Relaxed structures: Na2CaSbH

In Na2CaSbH, every Ca atom was replaced by Mg, Sr or Cd. Each began in the structure of Na2CaSbH, and the atoms and the lattice relaxed within its symmetry.

Na2CaSbH (P4/mmm), relaxed in PBEsol (Quantum ESPRESSO):
{"group": "P4/mmm", "cell": {"a": 4.601, "c": 4.997}, "sites": [["Ca", "1a", 0, 0, 0], ["H", "1b", 0, 0, 0.5], ["Na", "2e", 0, 0.5, 0.5], ["Sb", "1c", 0.5, 0.5, 0]]}

Na2CaSbH (P4/mmm), relaxed in rev-vdW-DF2 (VASP):
{"group": "P4/mmm", "cell": {"a": 4.629, "c": 5.013}, "sites": [["Ca", "1a", 0, 0, 0], ["H", "1b", 0, 0, 0.5], ["Na", "2e", 0, 0.5, 0.5], ["Sb", "1c", 0.5, 0.5, 0]]}

Na2CaSbH (P4/mmm), relaxed in vdW-DF2 (VASP):
{"group": "P4/mmm", "cell": {"a": 4.713, "c": 5.091}, "sites": [["Ca", "1a", 0, 0, 0], ["H", "1b", 0, 0, 0.5], ["Na", "2e", 0, 0.5, 0.5], ["Sb", "1c", 0.5, 0.5, 0]]}

Na2CaSbH (P4/mmm), relaxed in SCAN (VASP):
{"group": "P4/mmm", "cell": {"a": 4.639, "c": 5.018}, "sites": [["Ca", "1a", 0, 0, 0], ["H", "1b", 0, 0, 0.5], ["Na", "2e", 0, 0.5, 0.5], ["Sb", "1c", 0.5, 0.5, 0]]}

Na2CaSbH (P4/mmm), relaxed in LDA (SIESTA):
{"group": "P4/mmm", "cell": {"a": 4.545, "c": 4.908}, "sites": [["Ca", "1a", 0, 0, 0], ["H", "1b", 0, 0, 0.5], ["Na", "2e", 0, 0.5, 0.5], ["Sb", "1c", 0.5, 0.5, 0]]}

Na2MgSbH (P4/mmm), unstable to distortion according to a learned potential, relaxed in PBEsol (Quantum ESPRESSO):
{"group": "P4/mmm", "cell": {"a": 4.438, "c": 4.828}, "sites": [["H", "1b", 0, 0, 0.5], ["Mg", "1a", 0, 0, 0], ["Na", "2e", 0, 0.5, 0.5], ["Sb", "1c", 0.5, 0.5, 0]]}

Na2MgSbH (P4/mmm), unstable to distortion according to a learned potential, relaxed in rev-vdW-DF2 (VASP):
{"group": "P4/mmm", "cell": {"a": 4.461, "c": 4.855}, "sites": [["H", "1b", 0, 0, 0.5], ["Mg", "1a", 0, 0, 0], ["Na", "2e", 0, 0.5, 0.5], ["Sb", "1c", 0.5, 0.5, 0]]}

Na2MgSbH (P4/mmm), unstable to distortion according to a learned potential, relaxed in vdW-DF2 (VASP):
{"group": "P4/mmm", "cell": {"a": 4.532, "c": 5.002}, "sites": [["H", "1b", 0, 0, 0.5], ["Mg", "1a", 0, 0, 0], ["Na", "2e", 0, 0.5, 0.5], ["Sb", "1c", 0.5, 0.5, 0]]}

Na2MgSbH (P4/mmm), unstable to distortion according to a learned potential, relaxed in SCAN (VASP):
{"group": "P4/mmm", "cell": {"a": 4.437, "c": 4.826}, "sites": [["H", "1b", 0, 0, 0.5], ["Mg", "1a", 0, 0, 0], ["Na", "2e", 0, 0.5, 0.5], ["Sb", "1c", 0.5, 0.5, 0]]}

Na2MgSbH (P4/mmm), unstable to distortion according to a learned potential, relaxed in LDA (SIESTA):
{"group": "P4/mmm", "cell": {"a": 4.404, "c": 4.726}, "sites": [["H", "1b", 0, 0, 0.5], ["Mg", "1a", 0, 0, 0], ["Na", "2e", 0, 0.5, 0.5], ["Sb", "1c", 0.5, 0.5, 0]]}

Na2SrSbH (P4/mmm), relaxed in PBEsol (Quantum ESPRESSO):
{"group": "P4/mmm", "cell": {"a": 4.749, "c": 5.154}, "sites": [["H", "1b", 0, 0, 0.5], ["Na", "2e", 0, 0.5, 0.5], ["Sb", "1c", 0.5, 0.5, 0], ["Sr", "1a", 0, 0, 0]]}

Na2SrSbH (P4/mmm), relaxed in rev-vdW-DF2 (VASP):
{"group": "P4/mmm", "cell": {"a": 4.782, "c": 5.177}, "sites": [["H", "1b", 0, 0, 0.5], ["Na", "2e", 0, 0.5, 0.5], ["Sb", "1c", 0.5, 0.5, 0], ["Sr", "1a", 0, 0, 0]]}

Na2SrSbH (P4/mmm), relaxed in vdW-DF2 (VASP):
{"group": "P4/mmm", "cell": {"a": 4.882, "c": 5.263}, "sites": [["H", "1b", 0, 0, 0.5], ["Na", "2e", 0, 0.5, 0.5], ["Sb", "1c", 0.5, 0.5, 0], ["Sr", "1a", 0, 0, 0]]}

Na2SrSbH (P4/mmm), relaxed in SCAN (VASP):
{"group": "P4/mmm", "cell": {"a": 4.787, "c": 5.166}, "sites": [["H", "1b", 0, 0, 0.5], ["Na", "2e", 0, 0.5, 0.5], ["Sb", "1c", 0.5, 0.5, 0], ["Sr", "1a", 0, 0, 0]]}

Na2SrSbH (P4/mmm), relaxed in LDA (SIESTA):
{"group": "P4/mmm", "cell": {"a": 4.698, "c": 5.079}, "sites": [["H", "1b", 0, 0, 0.5], ["Na", "2e", 0, 0.5, 0.5], ["Sb", "1c", 0.5, 0.5, 0], ["Sr", "1a", 0, 0, 0]]}

Na2CdSbH (P4/mmm), unstable to distortion according to a learned potential, relaxed in PBEsol (Quantum ESPRESSO):
{"group": "P4/mmm", "cell": {"a": 4.441, "c": 4.867}, "sites": [["Cd", "1a", 0, 0, 0], ["H", "1b", 0, 0, 0.5], ["Na", "2e", 0, 0.5, 0.5], ["Sb", "1c", 0.5, 0.5, 0]]}

Na2CdSbH (P4/mmm), unstable to distortion according to a learned potential, relaxed in rev-vdW-DF2 (VASP):
{"group": "P4/mmm", "cell": {"a": 4.474, "c": 4.944}, "sites": [["Cd", "1a", 0, 0, 0], ["H", "1b", 0, 0, 0.5], ["Na", "2e", 0, 0.5, 0.5], ["Sb", "1c", 0.5, 0.5, 0]]}

Na2CdSbH (P4/mmm), unstable to distortion according to a learned potential, relaxed in vdW-DF2 (VASP):
{"group": "P4/mmm", "cell": {"a": 4.58, "c": 5.281}, "sites": [["Cd", "1a", 0, 0, 0], ["H", "1b", 0, 0, 0.5], ["Na", "2e", 0, 0.5, 0.5], ["Sb", "1c", 0.5, 0.5, 0]]}

Na2CdSbH (P4/mmm), unstable to distortion according to a learned potential, relaxed in SCAN (VASP):
{"group": "P4/mmm", "cell": {"a": 4.441, "c": 4.882}, "sites": [["Cd", "1a", 0, 0, 0], ["H", "1b", 0, 0, 0.5], ["Na", "2e", 0, 0.5, 0.5], ["Sb", "1c", 0.5, 0.5, 0]]}

Na2CdSbH (P4/mmm), unstable to distortion according to a learned potential, relaxed in LDA (SIESTA):
{"group": "P4/mmm", "cell": {"a": 4.412, "c": 4.702}, "sites": [["Cd", "1a", 0, 0, 0], ["H", "1b", 0, 0, 0.5], ["Na", "2e", 0, 0.5, 0.5], ["Sb", "1c", 0.5, 0.5, 0]]}

Na2SrSbH (P4/mmm), held on the lattice of Na2CaSbH, relaxed in r2SCAN (VASP):
{"group": "P4/mmm", "cell": {"a": 4.644, "c": 5.02}, "sites": [["H", "1b", 0, 0, 0.5], ["Na", "2e", 0, 0.5, 0.5], ["Sb", "1c", 0.5, 0.5, 0], ["Sr", "1a", 0, 0, 0]]}

Na2SrSbH (P4/mmm), held on the lattice of Na2CaSbH, relaxed in PBEsol (Quantum ESPRESSO):
{"group": "P4/mmm", "cell": {"a": 4.601, "c": 4.998}, "sites": [["H", "1b", 0, 0, 0.5], ["Na", "2e", 0, 0.5, 0.5], ["Sb", "1c", 0.5, 0.5, 0], ["Sr", "1a", 0, 0, 0]]}

Na2SrSbH (P4/mmm), held on the lattice of Na2CaSbH, relaxed in rev-vdW-DF2 (VASP):
{"group": "P4/mmm", "cell": {"a": 4.629, "c": 5.013}, "sites": [["H", "1b", 0, 0, 0.5], ["Na", "2e", 0, 0.5, 0.5], ["Sb", "1c", 0.5, 0.5, 0], ["Sr", "1a", 0, 0, 0]]}

Na2SrSbH (P4/mmm), held on the lattice of Na2CaSbH, relaxed in vdW-DF2 (VASP):
{"group": "P4/mmm", "cell": {"a": 4.713, "c": 5.093}, "sites": [["H", "1b", 0, 0, 0.5], ["Na", "2e", 0, 0.5, 0.5], ["Sb", "1c", 0.5, 0.5, 0], ["Sr", "1a", 0, 0, 0]]}

Na2SrSbH (P4/mmm), held on the lattice of Na2CaSbH, relaxed in SCAN (VASP):
{"group": "P4/mmm", "cell": {"a": 4.639, "c": 5.021}, "sites": [["H", "1b", 0, 0, 0.5], ["Na", "2e", 0, 0.5, 0.5], ["Sb", "1c", 0.5, 0.5, 0], ["Sr", "1a", 0, 0, 0]]}

Na2SrSbH (P4/mmm), held on the lattice of Na2CaSbH, relaxed in LDA (SIESTA):
{"group": "P4/mmm", "cell": {"a": 4.546, "c": 4.909}, "sites": [["H", "1b", 0, 0, 0.5], ["Na", "2e", 0, 0.5, 0.5], ["Sb", "1c", 0.5, 0.5, 0], ["Sr", "1a", 0, 0, 0]]}
